Relaxed structures: AlBiS2

In AlBiS2, every Al atom was replaced by Ga or In. Each began in the structure of AlBiS2, and the atoms and the lattice relaxed within its symmetry.

AlBiS2 (P2/c), relaxed in MS-B86bl (VASP):
{"group": "P2/c", "cell": {"a": 8.47, "b": 3.535, "c": 6.104, "beta": 103.88}, "sites": [["Al", "2f", 0.5, 0.2496, 0.75], ["Bi", "2e", 0, 0.2181, 0.25], ["S", "4g", 0.3419, 0.2482, 0.3638]]}

GaBiS2 (P2/c), relaxed in PBEsol (VASP):
{"group": "P2/c", "cell": {"a": 8.423, "b": 3.537, "c": 6.125, "beta": 103.6}, "sites": [["Bi", "2e", 0, 0.2144, 0.25], ["Ga", "2f", 0.5, 0.2487, 0.75], ["S", "4g", 0.337, 0.2478, 0.3636]]}

GaBiS2 (P2/c), relaxed in MS-B86bl (VASP):
{"group": "P2/c", "cell": {"a": 8.47, "b": 3.58, "c": 6.203, "beta": 103.31}, "sites": [["Bi", "2e", 0, 0.2112, 0.25], ["Ga", "2f", 0.5, 0.2496, 0.75], ["S", "4g", 0.3382, 0.2471, 0.3656]]}

InBiS2 (P2/c), unstable to distortion according to a learned potential, relaxed in PBEsol (VASP):
{"group": "P2/c", "cell": {"a": 8.663, "b": 3.709, "c": 6.467, "beta": 104.14}, "sites": [["Bi", "2e", 0, 0.1937, 0.25], ["In", "2f", 0.5, 0.2515, 0.75], ["S", "4g", 0.3264, 0.245, 0.3604]]}

InBiS2 (P2/c), unstable to distortion according to a learned potential, relaxed in MS-B86bl (VASP):
{"group": "P2/c", "cell": {"a": 8.743, "b": 3.759, "c": 6.548, "beta": 104.12}, "sites": [["Bi", "2e", 0, 0.1892, 0.25], ["In", "2f", 0.5, 0.2515, 0.75], ["S", "4g", 0.3278, 0.2444, 0.3608]]}

GaBiS2 (P2/c), held on the lattice of AlBiS2, relaxed in PBEsol (VASP):
{"group": "P2/c", "cell": {"a": 8.407, "b": 3.503, "c": 6.035, "beta": 104.03}, "sites": [["Bi", "2e", 0, 0.2234, 0.25], ["Ga", "2f", 0.5, 0.2488, 0.75], ["S", "4g", 0.3359, 0.2487, 0.3609]]}

GaBiS2 (P2/c), held on the lattice of AlBiS2, relaxed in MS-B86bl (VASP):
{"group": "P2/c", "cell": {"a": 8.47, "b": 3.535, "c": 6.103, "beta": 103.89}, "sites": [["Bi", "2e", 0, 0.2191, 0.25], ["Ga", "2f", 0.5, 0.2577, 0.75], ["S", "4g", 0.3369, 0.2439, 0.3621]]}
